Relaxed structures: ScInSb2S6

Biaxial strain was applied to ScInSb2S6 in the (0001) plane. Positive strain is tensile. The atoms and the rest of the lattice relaxed, so that the only stress is the imposed one.

ScInSb2S6 (R3m), -3% biaxial strain in the (0001) plane, relaxed in r2SCAN+rVV10:
{"group": "R3m", "cell": {"a": 3.705, "c": 56.31}, "sites": [["In", "3a", 0, 0, 0.8022], ["S", "3a", 0, 0, 0.113], ["S", "3a", 0, 0, 0.3935], ["S", "3a", 0, 0, 0.5012], ["S", "3a", 0, 0, 0.6062], ["S", "3a", 0, 0, 0.8865], ["S", "3a", 0, 0, 0.9999], ["Sb", "3a", 0, 0, 0.2997], ["Sb", "3a", 0, 0, 0.6998], ["Sc", "3a", 0, 0, 0.198]]}

ScInSb2S6 (R3m), -3% biaxial strain in the (0001) plane, relaxed in rVV10:
{"group": "R3m", "cell": {"a": 3.767, "c": 56.146}, "sites": [["In", "3a", 0, 0, 0.1985], ["S", "3a", 0, 0, 0.1132], ["S", "3a", 0, 0, 0.3949], ["S", "3a", 0, 0, 0.4985], ["S", "3a", 0, 0, 0.6052], ["S", "3a", 0, 0, 0.8881], ["S", "3a", 0, 0, 0.9999], ["Sb", "3a", 0, 0, 0.2993], ["Sb", "3a", 0, 0, 0.701], ["Sc", "3a", 0, 0, 0.8015]]}

ScInSb2S6 (R3m), -1.5% biaxial strain in the (0001) plane, relaxed in r2SCAN+rVV10:
{"group": "R3m", "cell": {"a": 3.762, "c": 55.665}, "sites": [["In", "3a", 0, 0, 0.8019], ["S", "3a", 0, 0, 0], ["S", "3a", 0, 0, 0.113], ["S", "3a", 0, 0, 0.3934], ["S", "3a", 0, 0, 0.5011], ["S", "3a", 0, 0, 0.6065], ["S", "3a", 0, 0, 0.8862], ["Sb", "3a", 0, 0, 0.2998], ["Sb", "3a", 0, 0, 0.6999], ["Sc", "3a", 0, 0, 0.1981]]}

ScInSb2S6 (R3m), -1.5% biaxial strain in the (0001) plane, relaxed in rVV10:
{"group": "R3m", "cell": {"a": 3.826, "c": 55.463}, "sites": [["In", "3a", 0, 0, 0.1988], ["S", "3a", 0, 0, 0.1134], ["S", "3a", 0, 0, 0.3947], ["S", "3a", 0, 0, 0.4985], ["S", "3a", 0, 0, 0.6052], ["S", "3a", 0, 0, 0.8881], ["S", "3a", 0, 0, 0.9998], ["Sb", "3a", 0, 0, 0.2992], ["Sb", "3a", 0, 0, 0.7009], ["Sc", "3a", 0, 0, 0.8014]]}

ScInSb2S6 (R3m), +1.5% biaxial strain in the (0001) plane, relaxed in r2SCAN+rVV10:
{"group": "R3m", "cell": {"a": 3.877, "c": 54.324}, "sites": [["In", "3a", 0, 0, 0.1987], ["S", "3a", 0, 0, 0.1144], ["S", "3a", 0, 0, 0.393], ["S", "3a", 0, 0, 0.499], ["S", "3a", 0, 0, 0.6067], ["S", "3a", 0, 0, 0.8869], ["S", "3a", 0, 0, 0.9997], ["Sb", "3a", 0, 0, 0.2998], ["Sb", "3a", 0, 0, 0.7], ["Sc", "3a", 0, 0, 0.8017]]}

ScInSb2S6 (R3m), +1.5% biaxial strain in the (0001) plane, relaxed in rVV10:
{"group": "R3m", "cell": {"a": 3.942, "c": 54.051}, "sites": [["In", "3a", 0, 0, 0.8006], ["S", "3a", 0, 0, 0.0004], ["S", "3a", 0, 0, 0.1118], ["S", "3a", 0, 0, 0.3948], ["S", "3a", 0, 0, 0.5014], ["S", "3a", 0, 0, 0.6057], ["S", "3a", 0, 0, 0.8861], ["Sb", "3a", 0, 0, 0.2992], ["Sb", "3a", 0, 0, 0.7011], ["Sc", "3a", 0, 0, 0.1988]]}

ScInSb2S6 (R3m), +3% biaxial strain in the (0001) plane, relaxed in r2SCAN+rVV10:
{"group": "R3m", "cell": {"a": 3.934, "c": 53.62}, "sites": [["In", "3a", 0, 0, 0.199], ["S", "3a", 0, 0, 0.1147], ["S", "3a", 0, 0, 0.3927], ["S", "3a", 0, 0, 0.4991], ["S", "3a", 0, 0, 0.6067], ["S", "3a", 0, 0, 0.887], ["S", "3a", 0, 0, 0.9996], ["Sb", "3a", 0, 0, 0.2997], ["Sb", "3a", 0, 0, 0.6999], ["Sc", "3a", 0, 0, 0.8016]]}

ScInSb2S6 (R3m), +3% biaxial strain in the (0001) plane, relaxed in rVV10:
{"group": "R3m", "cell": {"a": 4.0, "c": 53.315}, "sites": [["In", "3a", 0, 0, 0.1997], ["S", "3a", 0, 0, 0.1142], ["S", "3a", 0, 0, 0.3941], ["S", "3a", 0, 0, 0.4986], ["S", "3a", 0, 0, 0.6051], ["S", "3a", 0, 0, 0.8883], ["S", "3a", 0, 0, 0.9995], ["Sb", "3a", 0, 0, 0.2987], ["Sb", "3a", 0, 0, 0.7008], ["Sc", "3a", 0, 0, 0.801]]}

ScInSb2S6 (R3m), +3% biaxial strain in the (0001) plane, other dimensions held, relaxed in r2SCAN+rVV10:
{"group": "R3m", "cell": {"a": 3.934, "c": 55.007}, "sites": [["In", "3a", 0, 0, 0.1983], ["S", "3a", 0, 0, 0.1156], ["S", "3a", 0, 0, 0.3916], ["S", "3a", 0, 0, 0.4991], ["S", "3a", 0, 0, 0.608], ["S", "3a", 0, 0, 0.8858], ["S", "3a", 0, 0, 0.9997], ["Sb", "3a", 0, 0, 0.3004], ["Sb", "3a", 0, 0, 0.6993], ["Sc", "3a", 0, 0, 0.8021]]}

ScInSb2S6 (R3m), +3% biaxial strain in the (0001) plane, other dimensions held, relaxed in rVV10:
{"group": "R3m", "cell": {"a": 4.0, "c": 54.765}, "sites": [["In", "3a", 0, 0, 0.199], ["S", "3a", 0, 0, 0.1152], ["S", "3a", 0, 0, 0.3929], ["S", "3a", 0, 0, 0.4987], ["S", "3a", 0, 0, 0.6064], ["S", "3a", 0, 0, 0.8872], ["S", "3a", 0, 0, 0.9995], ["Sb", "3a", 0, 0, 0.2993], ["Sb", "3a", 0, 0, 0.7002], ["Sc", "3a", 0, 0, 0.8016]]}
